Ca3Mn2FeO9 (P3m1)

This crystal was derived from Sr3Mn2FeO9 (P-3m1) by replacing Sr by Ca.

GPAW relaxed the cell in PBEsol, with GPAW's PBE PAW data sets, plane waves to 800 eV, Gaussian smearing of 0.1 eV. A copy was also relaxed with the machine-learned potential MACE-MPA-0.

Computing times, on virtual CPUs of a shared Intel Xeon server
Method | k-points | One run
PBEsol (GPAW) | 7×7×5 | 5.7 min on 8 CPUs
r2SCAN (VASP) | 7×7×5 | not given
HSE06 (VASP) | 4×4×3 | not given
MACE-MPA-0 | n/a | under 1 s on 1 CPU
PBEsol+DMFT (w2dynamics) | 8×8×6 | not given
One run is the wall time to compute the 15-atom cell from scratch, at fixed geometry with those k-points, plus any analysis of its bands, orbitals and charges, which differs between methods. DMFT's k-points and times are for primitive cells, which can have fewer atoms, and one run covers its bands and all the iterations of its loop.

A machine-learned potential finds that this structure, once disturbed, distorts and gains at least 38 meV per atom. The relaxed crystal lies within 0.1 Å of the higher symmetry P-3m1. In a test of crystals so near a higher symmetry, about one in twenty had stopped over 1 meV per atom short of its minimum. The formation energy's elemental references include antiferromagnetic fcc Mn. The density of states is a broadened average over interpolated bands, and can be 20% or more from the value at the Fermi level itself. Bulk Ca3Mn2FeO9 was computed with one antiparallel order, which can lower its symmetry. At its relaxed geometry under PBEsol, the parallel order ends about 95 meV per magnetic atom higher, and no other order was tried.

data_Ca3Mn2FeO9
_symmetry_space_group_name_H-M 'P3m1'
_symmetry_Int_Tables_number 156
_cell_length_a 5.282
_cell_length_b 5.282
_cell_length_c 6.461
_cell_angle_alpha 90
_cell_angle_beta 90
_cell_angle_gamma 120
loop_
_atom_site_label
_atom_site_fract_x
_atom_site_fract_y
_atom_site_fract_z
O1 0.5013 0.0025 0.0011
O2 0.1667 0.3333 0.6673
O3 0.3363 0.1682 0.3326
Mn1 0.3333 0.6667 0.8373
Mn2 0.6667 0.3333 0.1654
Fe1 0 0 0.4962
Ca1 0 0 0.9939
Ca2 0.3333 0.6667 0.3376
Ca3 0.6667 0.3333 0.6666

Formation energy (eV/atom): PBEsol gives −2.176
Spin moment per atom (μB): PBEsol gives 0.27
Volume per atom (Å³): PBEsol gives 10.41, MACE-MPA-0 gives 11.24
Density of states within 0.4 eV of E_F (states/eV per atom): PBEsol gives 0.28

It has no band gap in PBEsol, and the states at the Fermi level are mainly Fe d, Mn d and O p. Dynamical mean-field theory (PBEsol+DMFT in w2dynamics; U = 7.2 eV and J = 0.82 eV on Fe d; U = 6.8 eV and J = 0.76 eV on Mn d; a static U of 8 eV on O p) describes the paramagnet at 600 K. Such results depend on U and J, and some true Mott insulators stay metals. The paramagnet is a bad metal, in which d electrons of Mn scatter too strongly to form quasiparticles, so it has no mass enhancement. It has unscreened d moments of up to 3.5 μB.

At 0 K, MACE-MPA-0 finds it unstable, with imaginary vibration at the zone centre (down to 179i cm⁻¹).